Tetragonal Ag6CdIn from first principles

This crystal was modelled from Ag6ZnGa (P4/mmm) by replacing Zn by Cd, then replacing Ga by In.

We optimised the atoms and lattice with plane-wave r2SCAN in our DFT code, keeping the symmetry. For comparison we relaxed it with the hybrid HSE06 (our DFT code), PBEsol (our DFT code) and the machine-learned potential PET-OMat-S.

Computing times, on virtual CPUs of a shared AMD EPYC server
Method | k-points | One run
r2SCAN (our DFT code) | 9×9×5 | 54 s on 1 CPU
PBEsol (our DFT code) | 9×9×5 | 36 s on 1 CPU
OFR2 (VASP) | 9×9×5 | not given
r2SCAN+SOC (our DFT code) | 9×9×5 | 68 s on 2 CPUs
HSE06 (our DFT code) | 7×7×4 | 46 s on 6 CPUs
PET-OMat-S | n/a | under 1 s on 1 CPU
One run is the wall time to compute the 8-atom cell from scratch, at fixed geometry with those k-points, plus any analysis of its bands, orbitals and charges, which differs between methods.

r2SCAN: This metal's shear constants change too much with the k-mesh or smearing to give. HSE06 tends to make a metal's bands too wide and its moments too large, so a GGA is often nearer to measurement. The density of states is a broadened average over interpolated bands, and can be 20% or more from the value at the Fermi level itself.

The crystal is tetragonal (P4/mmm). Its primitive cell in extended XYZ format, in Å:
8
Lattice="4.1644 0 0 0 4.1644 0 0 0 8.3692" pbc="T T T"
Cd 2.082 2.082 0
In 2.082 2.082 4.185
Ag 0 0 0
Ag 0 0 4.185
Ag 0 2.082 2.074
Ag 0 2.082 6.295
Ag 2.082 0 2.074
Ag 2.082 0 6.295

Property | Method and value
Formation energy (eV/atom) | r2SCAN gives −0.048, HSE06 gives −0.069, PBEsol gives −0.063, PET-OMat-S gives −0.056
Volume per atom (Å³) | r2SCAN gives 18.14, HSE06 gives 18.53, PBEsol gives 17.53, PET-OMat-S gives 18.79
Bulk modulus (GPa) | r2SCAN gives 94, HSE06 gives 83, PBEsol gives 107, PET-OMat-S gives 82
Density of states at E_F (states/eV per atom) | r2SCAN gives 0.28, HSE06 gives 0.26, PBEsol gives 0.29
Highest phonon at Γ (cm⁻¹) | HSE06 gives 146, PBEsol gives 161, PET-OMat-S gives 140

It has no band gap in r2SCAN. It has none in HSE06 either.

At 0 K, PBEsol finds no imaginary vibration at the zone centre.